BaCo2Ga5 (Immm)

The starting structure is a calculated one from the Alexandria database (agm002370164).

Method
Structure relaxed by r2SCAN in the program VASP. Relaxed separately: PBEsol (GPAW) and the machine-learned potential SevenNet-l3i5.

Computing times, on virtual CPUs of a shared AMD EPYC server
Method | k-points | One run
r2SCAN (VASP) | 10×10×10 | not given
r2SCAN (GPAW) | 10×10×10 | 12 min on 8 CPUs
PBEsol (GPAW) | 10×10×10 | 4.7 min on 8 CPUs
SevenNet-l3i5 | n/a | under 1 s on 1 CPU
PBEsol+DMFT (w2dynamics) | 10×10×10 | not given
One run is the wall time to compute the 8-atom cell from scratch, at fixed geometry with those k-points, plus any analysis of its bands, orbitals and charges, which differs between methods. DMFT's k-points and times are for primitive cells, which can have fewer atoms, and one run covers its bands and all the iterations of its loop.

The properties listed below are for a state with no moment on Co. The density of states is a broadened average over interpolated bands, and can be 20% or more from the value at the Fermi level itself.

Structure
data_BaCo2Ga5
_symmetry_space_group_name_H-M 'Immm'
_symmetry_Int_Tables_number 71
_cell_length_a 4.086
_cell_length_b 6.88
_cell_length_c 10.603
_cell_angle_alpha 90
_cell_angle_beta 90
_cell_angle_gamma 90
loop_
_atom_site_label
_atom_site_fract_x
_atom_site_fract_y
_atom_site_fract_z
Co1 0 0.5 0.2127
Ga1 0 0.5 0
Ga2 0 0.1904 0.3194
Ba1 0 0 0

Stability
At 0 K, SevenNet-l3i5 finds a vibration that is very soft or unstable.

Properties
Property | Method and value
Formation energy (eV/atom) | r2SCAN gives −0.311, PBEsol gives −0.360, SevenNet-l3i5 gives −0.377
Volume per atom (Å³) | r2SCAN gives 18.63, PBEsol gives 18.11, SevenNet-l3i5 gives 18.67
Bulk modulus (GPa) | SevenNet-l3i5 gives 56
Density of states at E_F (states/eV per atom) | r2SCAN gives 0.52, PBEsol gives 0.59

It has no band gap in r2SCAN, and the states at the Fermi level are mainly Co d. Dynamical mean-field theory (PBEsol+DMFT in w2dynamics; U = 7.3 eV and J = 0.88 eV on Co d) describes the paramagnet at 600 K. Such results depend on U and J. The paramagnet is a Fermi liquid. It has a mass enhancement of 1.2 and no large unscreened d moment.